Relaxed structures: Al2TaNbO8

One point defect at a time was put into Al2TaNbO8: Al vacancy (site 1 of 2); Ta-on-Al antisite (site 2 of 2). The perfect cell has 24 atoms. Its lattice was held, and the atoms relaxed.

Al2TaNbO8 (C2), relaxed in SOGGA (VASP):
{"group": "C2", "cell": {"a": 6.277, "b": 9.998, "c": 4.702, "beta": 130.56}, "sites": [["Al", "2a", 0, 0.8399, 0], ["Al", "2b", 0, 0.6596, 0.5], ["Nb", "2a", 0, 0.3835, 0], ["O", "4c", 0.1655, 0.9564, 0.8963], ["O", "4c", 0.1657, 0.5435, 0.399], ["O", "4c", 0.2363, 0.2874, 0.506], ["O", "4c", 0.2389, 0.2125, 0.0072], ["Ta", "2b", 0, 0.1174, 0.5]]}

A neutral Al vacancy (site 1 of 2) in Al2TaNbO8 (C2), 24-atom cell, spin-polarized, relaxed in r2SCAN (VASP):
23
Lattice="3.5561 -5.0473 -0.1112 3.5561 5.0473 -0.1112 0.045 0 6.3077" pbc="T T T"
O 5.367 -2.086 -0.06
Nb 3.556 -1.229 -0.111
Al 3.556 3.431 -0.111
O 4.982 0.477 0.08
O 3.526 -2.947 1.233
O 0.37 -0.464 1.359
Ta 1.705 1.229 1.518
Al 5.365 1.631 1.464
O 3.581 2.075 1.465
O 3.244 -0.412 1.673
O 5.722 0.466 2.785
O 5.453 -2.203 2.916
Nb 3.579 3.872 3.043
O 1.704 -2.203 3.169
O 1.436 0.466 3.3
O 3.913 -0.412 4.412
Ta 5.453 1.229 4.568
Al 1.792 1.631 4.622
O 3.576 2.075 4.621
O 6.787 -0.464 4.727
O 3.631 -2.947 4.852
O 2.175 0.477 6.006
O 1.79 -2.086 6.145

A neutral Al vacancy (site 1 of 2) in Al2TaNbO8 (C2), 24-atom cell, spin-polarized, relaxed in PBEsol (VASP):
23
Lattice="3.5675 -5.013 -0.1091 3.5675 5.013 -0.1091 0.0488 0 6.3015" pbc="T T T"
O 5.394 -2.093 -0.063
Nb 3.568 -1.193 -0.109
Al 3.568 3.416 -0.109
O 5.007 0.471 0.098
O 3.569 -2.953 1.203
O 0.372 -0.449 1.362
Ta 1.763 1.2 1.525
Al 5.402 1.659 1.456
O 3.601 2.097 1.5
O 3.135 -0.44 1.63
O 5.755 0.454 2.767
O 5.437 -2.177 2.92
Nb 3.592 3.832 3.042
O 1.747 -2.177 3.164
O 1.429 0.454 3.316
O 4.049 -0.44 4.453
Ta 5.421 1.2 4.559
Al 1.781 1.659 4.627
O 3.583 2.097 4.583
O 6.812 -0.449 4.722
O 3.615 -2.953 4.88
O 2.177 0.471 5.985
O 1.79 -2.093 6.146

A neutral Al vacancy (site 1 of 2) in Al2TaNbO8 (C2), 24-atom cell, spin-polarized, relaxed in SOGGA (VASP):
23
Lattice="3.5714 -4.9988 -0.109 3.5714 4.9988 -0.109 0.0482 0 6.2771" pbc="T T T"
O 5.403 -2.098 -0.074
Nb 3.571 -1.19 -0.109
Al 3.571 3.403 -0.109
O 4.997 0.459 0.099
O 3.577 -2.943 1.192
O 0.372 -0.443 1.353
Al 5.407 1.666 1.44
Ta 1.766 1.194 1.516
O 3.599 2.092 1.511
O 3.124 -0.452 1.635
O 5.764 0.46 2.75
O 5.432 -2.157 2.913
Nb 3.596 3.823 3.03
O 1.759 -2.157 3.146
O 1.427 0.46 3.309
O 4.067 -0.452 4.424
Ta 5.425 1.194 4.543
O 3.592 2.092 4.549
Al 1.784 1.666 4.62
O 6.819 -0.443 4.706
O 3.614 -2.943 4.867
O 2.194 0.459 5.96
O 1.788 -2.098 6.133

A neutral Ta-on-Al antisite (site 2 of 2) in Al2TaNbO8 (C2), 24-atom cell, spin-polarized, relaxed in r2SCAN (VASP):
24
Lattice="3.5561 -5.0473 -0.1112 3.5561 5.0473 -0.1112 0.045 0 6.3077" pbc="T T T"
O 5.416 -2.207 -0.143
Al 3.505 3.557 -0.092
O 4.945 0.353 0.036
O 3.579 -2.827 1.325
O 0.376 -0.37 1.343
Ta 5.345 1.568 1.41
Ta 1.789 1.133 1.521
O 3.555 2.221 1.606
O 3.202 -0.37 1.7
O 5.746 0.353 2.784
O 5.275 -2.207 2.963
Al 3.629 -1.49 3.024
Nb 3.605 3.842 3.116
O 1.936 -2.193 3.189
O 1.428 0.432 3.337
O 4.007 -0.406 4.357
O 3.586 2.103 4.425
Ta 5.368 1.197 4.564
Al 1.812 1.627 4.675
O 3.593 -2.945 4.814
O 6.729 -0.406 4.771
O 2.196 0.432 6.014
Nb 3.574 -1.205 6.123
O 1.687 -2.193 6.162

A neutral Ta-on-Al antisite (site 2 of 2) in Al2TaNbO8 (C2), 24-atom cell, spin-polarized, relaxed in PBEsol (VASP) (doubtful):
24
Lattice="3.5675 -5.013 -0.1091 3.5675 5.013 -0.1091 0.0488 0 6.3015" pbc="T T T"
O 5.385 -2.175 -0.1
Al 3.519 3.479 -0.087
O 4.875 0.33 0.008
O 0.359 -0.369 1.35
O 3.589 -2.799 1.365
Ta 5.363 1.494 1.412
Ta 1.796 1.138 1.521
O 3.571 2.214 1.568
O 3.233 -0.369 1.692
O 5.852 0.33 2.816
O 5.342 -2.175 2.923
Al 3.641 -1.534 3.02
Nb 3.638 3.815 3.13
O 1.905 -2.172 3.19
O 1.44 0.42 3.334
O 3.997 -0.396 4.343
O 3.584 2.154 4.499
Ta 5.388 1.2 4.562
O 3.624 -2.859 4.735
Al 1.82 1.62 4.672
O 6.779 -0.396 4.782
O 2.201 0.42 6.009
Nb 3.57 -1.198 6.104
O 1.736 -2.172 6.153

A neutral Ta-on-Al antisite (site 2 of 2) in Al2TaNbO8 (C2), 24-atom cell, spin-polarized, relaxed in SOGGA (VASP) (doubtful):
24
Lattice="3.5714 -4.9988 -0.109 3.5714 4.9988 -0.109 0.0482 0 6.2771" pbc="T T T"
O 5.381 -2.169 -0.096
Al 3.521 3.456 -0.09
O 4.869 0.327 0.008
O 0.361 -0.368 1.34
O 3.592 -2.789 1.368
Ta 5.369 1.488 1.406
Ta 1.798 1.133 1.515
O 3.574 2.21 1.552
O 3.235 -0.368 1.689
O 5.869 0.327 2.804
O 5.357 -2.169 2.908
Al 3.646 -1.543 3.01
Nb 3.645 3.805 3.118
O 1.9 -2.164 3.18
O 1.44 0.417 3.324
O 4.003 -0.392 4.322
Ta 5.393 1.198 4.544
O 3.587 2.155 4.496
O 3.629 -2.843 4.701
Al 1.822 1.622 4.653
O 6.784 -0.392 4.766
O 2.204 0.417 5.983
O 1.744 -2.164 6.127
Nb 3.57 -1.194 6.08
